Relaxed structures: C6H8N3O5Re

Hydrostatic pressure was applied to C6H8N3O5Re. The atoms and the lattice relaxed at each pressure.

C6H8N3O5Re (P-1), relaxed in r2SCAN+rVV10:
{"group": "P-1", "cell": {"a": 4.98, "b": 9.018, "c": 10.464, "alpha": 75.17, "beta": 86.65, "gamma": 84.46}, "sites": [["C", "2i", 0.047, 0.7287, 0.0856], ["C", "2i", 0.0486, 0.8476, 0.149], ["C", "2i", 0.1317, 0.1433, 0.7476], ["C", "2i", 0.1436, 0.3747, 0.8744], ["C", "2i", 0.2996, 0.6488, 0.4388], ["C", "2i", 0.3203, 0.2528, 0.7085], ["H", "2i", 0.0005, 0.5997, 0.5758], ["H", "2i", 0.135, 0.0518, 0.6976], ["H", "2i", 0.1698, 0.4695, 0.917], ["H", "2i", 0.1871, 0.7497, 0.592], ["H", "2i", 0.189, 0.72, 0.0053], ["H", "2i", 0.1941, 0.9329, 0.1163], ["H", "2i", 0.4672, 0.4397, 0.7474], ["H", "2i", 0.4798, 0.1714, 0.5529], ["N", "2i", 0.1443, 0.6744, 0.5404], ["N", "2i", 0.3219, 0.3626, 0.7749], ["N", "2i", 0.4968, 0.7508, 0.3936], ["O", "2i", 0.0134, 0.2115, 0.2283], ["O", "2i", 0.2691, 0.5444, 0.3846], ["O", "2i", 0.4457, 0.3987, 0.1599], ["O", "2i", 0.4864, 0.1288, 0.3751], ["O", "2i", 0.4879, 0.1051, 0.11], ["Re", "2i", 0.3613, 0.2114, 0.2185]]}

C6H8N3O5Re (P-1), relaxed in HSE06+D3(BJ):
{"group": "P-1", "cell": {"a": 5.141, "b": 9.114, "c": 10.457, "alpha": 75.13, "beta": 85.36, "gamma": 86.42}, "sites": [["C", "2i", 0.0381, 0.7347, 0.0835], ["C", "2i", 0.0434, 0.8494, 0.1496], ["C", "2i", 0.1348, 0.1443, 0.7465], ["C", "2i", 0.1522, 0.3682, 0.8772], ["C", "2i", 0.2983, 0.6462, 0.4375], ["C", "2i", 0.3242, 0.253, 0.7089], ["H", "2i", 0.0003, 0.594, 0.5748], ["H", "2i", 0.1356, 0.055, 0.6955], ["H", "2i", 0.1776, 0.7288, 0.0021], ["H", "2i", 0.1805, 0.4601, 0.9216], ["H", "2i", 0.1825, 0.7439, 0.5909], ["H", "2i", 0.1902, 0.9339, 0.1183], ["H", "2i", 0.4713, 0.4366, 0.749], ["H", "2i", 0.4804, 0.1782, 0.5502], ["N", "2i", 0.1457, 0.6677, 0.5402], ["N", "2i", 0.3269, 0.3592, 0.7766], ["N", "2i", 0.4947, 0.748, 0.3935], ["O", "2i", 0.033, 0.206, 0.2382], ["O", "2i", 0.2677, 0.5448, 0.3818], ["O", "2i", 0.4609, 0.3917, 0.161], ["O", "2i", 0.4845, 0.1334, 0.3796], ["O", "2i", 0.486, 0.1002, 0.1193], ["Re", "2i", 0.3679, 0.2082, 0.2247]]}

C6H8N3O5Re (P-1), at 2 GPa, relaxed in r2SCAN+D3(BJ):
{"group": "P-1", "cell": {"a": 4.837, "b": 8.915, "c": 10.06, "alpha": 75.09, "beta": 88.22, "gamma": 84.51}, "sites": [["C", "2i", 0.0608, 0.8388, 0.1393], ["C", "2i", 0.0696, 0.7079, 0.0869], ["C", "2i", 0.1226, 0.3965, 0.8673], ["C", "2i", 0.1277, 0.143, 0.7595], ["C", "2i", 0.2972, 0.6536, 0.4388], ["C", "2i", 0.3163, 0.2541, 0.7133], ["H", "2i", 0.009, 0.3897, 0.4233], ["H", "2i", 0.1345, 0.0445, 0.7152], ["H", "2i", 0.1408, 0.5004, 0.9011], ["H", "2i", 0.1776, 0.7664, 0.5888], ["H", "2i", 0.2073, 0.9246, 0.1011], ["H", "2i", 0.223, 0.6892, 0.0116], ["H", "2i", 0.4599, 0.4512, 0.7404], ["H", "2i", 0.489, 0.1549, 0.5656], ["N", "2i", 0.1346, 0.6867, 0.5387], ["N", "2i", 0.3115, 0.3741, 0.7717], ["N", "2i", 0.495, 0.757, 0.3883], ["O", "2i", 0.0006, 0.7962, 0.7771], ["O", "2i", 0.2709, 0.5413, 0.3902], ["O", "2i", 0.4382, 0.3947, 0.1593], ["O", "2i", 0.4793, 0.1057, 0.0933], ["O", "2i", 0.4944, 0.1117, 0.3732], ["Re", "2i", 0.3567, 0.2041, 0.2122]]}

C6H8N3O5Re (P-1), at 2 GPa, relaxed in rVV10:
{"group": "P-1", "cell": {"a": 4.909, "b": 8.907, "c": 10.14, "alpha": 74.67, "beta": 87.86, "gamma": 84.25}, "sites": [["C", "2i", 0.0603, 0.8419, 0.1398], ["C", "2i", 0.0679, 0.7123, 0.0851], ["C", "2i", 0.1238, 0.3928, 0.8704], ["C", "2i", 0.1273, 0.1413, 0.7584], ["C", "2i", 0.2967, 0.6529, 0.4379], ["C", "2i", 0.3164, 0.2528, 0.7136], ["H", "2i", 0.0118, 0.3924, 0.4251], ["H", "2i", 0.1329, 0.0435, 0.7127], ["H", "2i", 0.143, 0.4958, 0.9061], ["H", "2i", 0.1732, 0.7641, 0.5893], ["H", "2i", 0.2069, 0.9281, 0.1027], ["H", "2i", 0.2199, 0.6951, 0.0089], ["H", "2i", 0.4602, 0.4497, 0.7438], ["H", "2i", 0.4882, 0.1564, 0.5631], ["N", "2i", 0.1322, 0.685, 0.5376], ["N", "2i", 0.3118, 0.372, 0.7739], ["N", "2i", 0.4944, 0.7573, 0.3881], ["O", "2i", 0.0005, 0.2059, 0.2253], ["O", "2i", 0.2716, 0.5402, 0.3881], ["O", "2i", 0.439, 0.3992, 0.1547], ["O", "2i", 0.4807, 0.1026, 0.0958], ["O", "2i", 0.4971, 0.1148, 0.3756], ["Re", "2i", 0.3577, 0.2058, 0.213]]}

C6H8N3O5Re (P-1), at 2 GPa, relaxed in r2SCAN+rVV10:
{"group": "P-1", "cell": {"a": 4.82, "b": 8.907, "c": 10.036, "alpha": 75.05, "beta": 88.42, "gamma": 84.39}, "sites": [["C", "2i", 0.0617, 0.8386, 0.1389], ["C", "2i", 0.0712, 0.7071, 0.0869], ["C", "2i", 0.1215, 0.3974, 0.8669], ["C", "2i", 0.1275, 0.1427, 0.7599], ["C", "2i", 0.2971, 0.6539, 0.4391], ["C", "2i", 0.3161, 0.254, 0.7135], ["H", "2i", 0.0098, 0.3894, 0.4228], ["H", "2i", 0.1345, 0.0439, 0.7157], ["H", "2i", 0.139, 0.5018, 0.9005], ["H", "2i", 0.1772, 0.7673, 0.5892], ["H", "2i", 0.2085, 0.9246, 0.1003], ["H", "2i", 0.2256, 0.6878, 0.0119], ["H", "2i", 0.4599, 0.4517, 0.74], ["H", "2i", 0.4892, 0.1541, 0.5658], ["N", "2i", 0.1342, 0.6871, 0.5391], ["N", "2i", 0.3111, 0.3744, 0.7716], ["N", "2i", 0.495, 0.7574, 0.3883], ["O", "2i", 0.0027, 0.7959, 0.7781], ["O", "2i", 0.2708, 0.5413, 0.3905], ["O", "2i", 0.437, 0.395, 0.1591], ["O", "2i", 0.479, 0.1062, 0.092], ["O", "2i", 0.495, 0.1108, 0.373], ["Re", "2i", 0.356, 0.2042, 0.2115]]}

C6H8N3O5Re (P-1), at 2 GPa, relaxed in HSE06+D3(BJ):
{"group": "P-1", "cell": {"a": 4.894, "b": 8.89, "c": 10.07, "alpha": 74.98, "beta": 87.51, "gamma": 84.95}, "sites": [["C", "2i", 0.0598, 0.8394, 0.1392], ["C", "2i", 0.0666, 0.7097, 0.0855], ["C", "2i", 0.1256, 0.3946, 0.8688], ["C", "2i", 0.1276, 0.1431, 0.7593], ["C", "2i", 0.2973, 0.6525, 0.437], ["C", "2i", 0.317, 0.2542, 0.7141], ["H", "2i", 0.0096, 0.3928, 0.4258], ["H", "2i", 0.1337, 0.0446, 0.7149], ["H", "2i", 0.1451, 0.4979, 0.9036], ["H", "2i", 0.1748, 0.7635, 0.5874], ["H", "2i", 0.2069, 0.9254, 0.1014], ["H", "2i", 0.2186, 0.6921, 0.0094], ["H", "2i", 0.4613, 0.4502, 0.742], ["H", "2i", 0.4884, 0.1576, 0.5647], ["N", "2i", 0.1347, 0.6838, 0.5368], ["N", "2i", 0.3126, 0.3729, 0.773], ["N", "2i", 0.4942, 0.7562, 0.3872], ["O", "2i", 0.0078, 0.2037, 0.2275], ["O", "2i", 0.2724, 0.5408, 0.3879], ["O", "2i", 0.4435, 0.3934, 0.1578], ["O", "2i", 0.4782, 0.1027, 0.0986], ["O", "2i", 0.4929, 0.1156, 0.3744], ["Re", "2i", 0.3587, 0.2041, 0.2147]]}

C6H8N3O5Re (P-1), at 4 GPa, relaxed in r2SCAN+D3(BJ):
{"group": "P-1", "cell": {"a": 4.737, "b": 8.814, "c": 9.864, "alpha": 74.93, "beta": 89.16, "gamma": 84.07}, "sites": [["C", "2i", 0.0652, 0.8379, 0.1363], ["C", "2i", 0.0761, 0.7039, 0.0857], ["C", "2i", 0.1184, 0.4011, 0.8673], ["C", "2i", 0.1255, 0.142, 0.7619], ["C", "2i", 0.2948, 0.6546, 0.4396], ["C", "2i", 0.3156, 0.2538, 0.7144], ["H", "2i", 0.016, 0.388, 0.4222], ["H", "2i", 0.1314, 0.0424, 0.7172], ["H", "2i", 0.1353, 0.5073, 0.8998], ["H", "2i", 0.1712, 0.7715, 0.5892], ["H", "2i", 0.2134, 0.924, 0.097], ["H", "2i", 0.2338, 0.6825, 0.0116], ["H", "2i", 0.4607, 0.4537, 0.7397], ["H", "2i", 0.4909, 0.1509, 0.5664], ["N", "2i", 0.1286, 0.6896, 0.5393], ["N", "2i", 0.3106, 0.3761, 0.7721], ["N", "2i", 0.4941, 0.7588, 0.3882], ["O", "2i", 0.0083, 0.798, 0.7793], ["O", "2i", 0.2698, 0.5399, 0.3914], ["O", "2i", 0.4338, 0.3956, 0.1576], ["O", "2i", 0.4784, 0.1053, 0.0877], ["O", "2i", 0.4985, 0.8936, 0.6258], ["Re", "2i", 0.3559, 0.2025, 0.2099]]}

C6H8N3O5Re (P-1), at 4 GPa, relaxed in rVV10:
{"group": "P-1", "cell": {"a": 4.808, "b": 8.799, "c": 9.965, "alpha": 74.43, "beta": 88.77, "gamma": 83.72}, "sites": [["C", "2i", 0.0651, 0.8416, 0.1368], ["C", "2i", 0.0747, 0.7086, 0.0841], ["C", "2i", 0.1189, 0.3972, 0.8701], ["C", "2i", 0.1245, 0.1399, 0.7608], ["C", "2i", 0.295, 0.6543, 0.4382], ["C", "2i", 0.3149, 0.2521, 0.7147], ["H", "2i", 0.0181, 0.3903, 0.4247], ["H", "2i", 0.1291, 0.0409, 0.715], ["H", "2i", 0.1369, 0.5025, 0.9044], ["H", "2i", 0.1673, 0.7694, 0.5889], ["H", "2i", 0.213, 0.9282, 0.0984], ["H", "2i", 0.2304, 0.6888, 0.009], ["H", "2i", 0.4601, 0.452, 0.7427], ["H", "2i", 0.49, 0.1517, 0.5644], ["N", "2i", 0.1262, 0.6885, 0.5374], ["N", "2i", 0.31, 0.3738, 0.774], ["N", "2i", 0.4939, 0.7595, 0.3877], ["O", "2i", 0.007, 0.7943, 0.7768], ["O", "2i", 0.2715, 0.539, 0.389], ["O", "2i", 0.4354, 0.401, 0.1529], ["O", "2i", 0.4799, 0.1027, 0.0906], ["O", "2i", 0.4955, 0.8901, 0.6236], ["Re", "2i", 0.3572, 0.205, 0.2109]]}

C6H8N3O5Re (P-1), at 4 GPa, relaxed in r2SCAN+rVV10:
{"group": "P-1", "cell": {"a": 4.724, "b": 8.812, "c": 9.845, "alpha": 74.91, "beta": 89.33, "gamma": 84.02}, "sites": [["C", "2i", 0.0657, 0.8378, 0.136], ["C", "2i", 0.0773, 0.7033, 0.0858], ["C", "2i", 0.1175, 0.4017, 0.867], ["C", "2i", 0.1255, 0.1418, 0.7623], ["C", "2i", 0.2947, 0.6549, 0.4398], ["C", "2i", 0.3155, 0.2538, 0.7145], ["H", "2i", 0.0167, 0.3876, 0.4219], ["H", "2i", 0.1314, 0.042, 0.7176], ["H", "2i", 0.1339, 0.5084, 0.8992], ["H", "2i", 0.1708, 0.7724, 0.5893], ["H", "2i", 0.2141, 0.924, 0.0964], ["H", "2i", 0.2358, 0.6814, 0.0119], ["H", "2i", 0.4606, 0.4542, 0.7392], ["H", "2i", 0.491, 0.1501, 0.5666], ["N", "2i", 0.1283, 0.69, 0.5396], ["N", "2i", 0.3103, 0.3765, 0.7719], ["N", "2i", 0.4942, 0.759, 0.3883], ["O", "2i", 0.0098, 0.7979, 0.78], ["O", "2i", 0.2696, 0.5399, 0.3917], ["O", "2i", 0.4332, 0.3957, 0.1576], ["O", "2i", 0.478, 0.1057, 0.0866], ["O", "2i", 0.4977, 0.8944, 0.626], ["Re", "2i", 0.3555, 0.2024, 0.2094]]}

C6H8N3O5Re (P-1), at 4 GPa, relaxed in HSE06+D3(BJ):
{"group": "P-1", "cell": {"a": 4.775, "b": 8.779, "c": 9.867, "alpha": 74.81, "beta": 88.62, "gamma": 84.34}, "sites": [["C", "2i", 0.0643, 0.8386, 0.1362], ["C", "2i", 0.0739, 0.7051, 0.0847], ["C", "2i", 0.1202, 0.3999, 0.8682], ["C", "2i", 0.1255, 0.1418, 0.7619], ["C", "2i", 0.295, 0.654, 0.4379], ["C", "2i", 0.316, 0.2537, 0.715], ["H", "2i", 0.0164, 0.3905, 0.4246], ["H", "2i", 0.1313, 0.0418, 0.7174], ["H", "2i", 0.1378, 0.506, 0.9012], ["H", "2i", 0.1689, 0.7691, 0.588], ["H", "2i", 0.2127, 0.925, 0.0969], ["H", "2i", 0.2303, 0.6845, 0.0099], ["H", "2i", 0.4614, 0.453, 0.7406], ["H", "2i", 0.4913, 0.1523, 0.5661], ["N", "2i", 0.1284, 0.6875, 0.5374], ["N", "2i", 0.3108, 0.3754, 0.7729], ["N", "2i", 0.4932, 0.7585, 0.3871], ["O", "2i", 0.0018, 0.7973, 0.776], ["O", "2i", 0.2716, 0.5395, 0.3895], ["O", "2i", 0.4377, 0.3952, 0.156], ["O", "2i", 0.4771, 0.1033, 0.0917], ["O", "2i", 0.4997, 0.8902, 0.6255], ["Re", "2i", 0.3572, 0.203, 0.2115]]}

C6H8N3O5Re (P-1), at 6 GPa, relaxed in r2SCAN+D3(BJ) (doubtful: two programs disagree under rVV10):
{"group": "P-1", "cell": {"a": 4.664, "b": 8.735, "c": 9.723, "alpha": 74.78, "beta": 89.87, "gamma": 83.73}, "sites": [["C", "2i", 0.0679, 0.838, 0.1345], ["C", "2i", 0.0799, 0.7021, 0.0847], ["C", "2i", 0.1162, 0.4033, 0.8679], ["C", "2i", 0.124, 0.141, 0.763], ["C", "2i", 0.2931, 0.6552, 0.4402], ["C", "2i", 0.3154, 0.2533, 0.7149], ["H", "2i", 0.0211, 0.3874, 0.4215], ["H", "2i", 0.1285, 0.0411, 0.7174], ["H", "2i", 0.1326, 0.5109, 0.8998], ["H", "2i", 0.1658, 0.7748, 0.5893], ["H", "2i", 0.2174, 0.9243, 0.0947], ["H", "2i", 0.2405, 0.679, 0.0113], ["H", "2i", 0.4617, 0.455, 0.7394], ["H", "2i", 0.4918, 0.1486, 0.5659], ["N", "2i", 0.1243, 0.691, 0.54], ["N", "2i", 0.3105, 0.377, 0.7726], ["N", "2i", 0.4934, 0.7599, 0.3885], ["O", "2i", 0.0127, 0.799, 0.7802], ["O", "2i", 0.269, 0.539, 0.3918], ["O", "2i", 0.4316, 0.3967, 0.1564], ["O", "2i", 0.4787, 0.105, 0.0843], ["O", "2i", 0.4912, 0.8969, 0.6246], ["Re", "2i", 0.3566, 0.2017, 0.2087]]}

C6H8N3O5Re (P-1), at 6 GPa, relaxed in rVV10 (doubtful: two programs disagree under rVV10):
{"group": "P-1", "cell": {"a": 4.731, "b": 8.738, "c": 9.807, "alpha": 74.37, "beta": 89.6, "gamma": 83.49}, "sites": [["C", "2i", 0.0675, 0.8408, 0.1345], ["C", "2i", 0.0787, 0.7055, 0.0833], ["C", "2i", 0.116, 0.4008, 0.8699], ["C", "2i", 0.1234, 0.1394, 0.7627], ["C", "2i", 0.2933, 0.655, 0.4387], ["C", "2i", 0.3147, 0.252, 0.7154], ["H", "2i", 0.0231, 0.3891, 0.424], ["H", "2i", 0.1266, 0.0399, 0.7162], ["H", "2i", 0.1327, 0.5081, 0.9028], ["H", "2i", 0.1619, 0.7736, 0.5886], ["H", "2i", 0.2165, 0.9275, 0.0953], ["H", "2i", 0.2378, 0.6835, 0.0092], ["H", "2i", 0.4604, 0.4543, 0.7417], ["H", "2i", 0.4914, 0.1488, 0.5649], ["N", "2i", 0.122, 0.6904, 0.5378], ["N", "2i", 0.3094, 0.3756, 0.7741], ["N", "2i", 0.4932, 0.7606, 0.3876], ["O", "2i", 0.011, 0.7967, 0.7777], ["O", "2i", 0.2708, 0.5379, 0.3899], ["O", "2i", 0.4334, 0.401, 0.1523], ["O", "2i", 0.4801, 0.1025, 0.0863], ["O", "2i", 0.487, 0.8947, 0.6225], ["Re", "2i", 0.3583, 0.2033, 0.2095]]}

C6H8N3O5Re (P-1), at 6 GPa, relaxed in r2SCAN+rVV10:
{"group": "P-1", "cell": {"a": 4.654, "b": 8.737, "c": 9.705, "alpha": 105.25, "beta": 90.03, "gamma": 96.29}, "sites": [["C", "2i", 0.0682, 0.1621, 0.1343], ["C", "2i", 0.0807, 0.2984, 0.0848], ["C", "2i", 0.1157, 0.5961, 0.8675], ["C", "2i", 0.1241, 0.8591, 0.7633], ["C", "2i", 0.2928, 0.3446, 0.4405], ["C", "2i", 0.3154, 0.7466, 0.7148], ["H", "2i", 0.0221, 0.6131, 0.421], ["H", "2i", 0.1285, 0.9592, 0.7176], ["H", "2i", 0.1317, 0.4881, 0.8991], ["H", "2i", 0.1653, 0.2243, 0.5896], ["H", "2i", 0.2179, 0.0757, 0.0942], ["H", "2i", 0.2422, 0.3219, 0.0117], ["H", "2i", 0.4618, 0.5446, 0.7388], ["H", "2i", 0.4919, 0.852, 0.566], ["N", "2i", 0.1239, 0.3086, 0.5404], ["N", "2i", 0.3105, 0.6227, 0.7723], ["N", "2i", 0.4934, 0.2399, 0.3887], ["O", "2i", 0.0139, 0.2008, 0.7809], ["O", "2i", 0.2685, 0.4609, 0.3923], ["O", "2i", 0.4312, 0.6033, 0.1565], ["O", "2i", 0.4783, 0.8946, 0.0832], ["O", "2i", 0.4906, 0.1023, 0.6247], ["Re", "2i", 0.3563, 0.7985, 0.2082]]}

C6H8N3O5Re (P-1), at 6 GPa, relaxed in HSE06+D3(BJ):
{"group": "P-1", "cell": {"a": 4.693, "b": 8.696, "c": 9.717, "alpha": 74.68, "beta": 89.46, "gamma": 83.93}, "sites": [["C", "2i", 0.0673, 0.8386, 0.1343], ["C", "2i", 0.0782, 0.7031, 0.0837], ["C", "2i", 0.1174, 0.4024, 0.8688], ["C", "2i", 0.1238, 0.1408, 0.7631], ["C", "2i", 0.2935, 0.6546, 0.4384], ["C", "2i", 0.3155, 0.2532, 0.7156], ["H", "2i", 0.0213, 0.3898, 0.4239], ["H", "2i", 0.1284, 0.0403, 0.7178], ["H", "2i", 0.1342, 0.5101, 0.901], ["H", "2i", 0.164, 0.7726, 0.5881], ["H", "2i", 0.2169, 0.9253, 0.0944], ["H", "2i", 0.2377, 0.6807, 0.0096], ["H", "2i", 0.462, 0.4544, 0.7405], ["H", "2i", 0.4922, 0.1497, 0.5658], ["N", "2i", 0.1242, 0.6891, 0.538], ["N", "2i", 0.3104, 0.3763, 0.7735], ["N", "2i", 0.4926, 0.7597, 0.3873], ["O", "2i", 0.0064, 0.7983, 0.7773], ["O", "2i", 0.2711, 0.5384, 0.3899], ["O", "2i", 0.4354, 0.3964, 0.1549], ["O", "2i", 0.4778, 0.1033, 0.0876], ["O", "2i", 0.4913, 0.894, 0.6244], ["Re", "2i", 0.3581, 0.2021, 0.21]]}
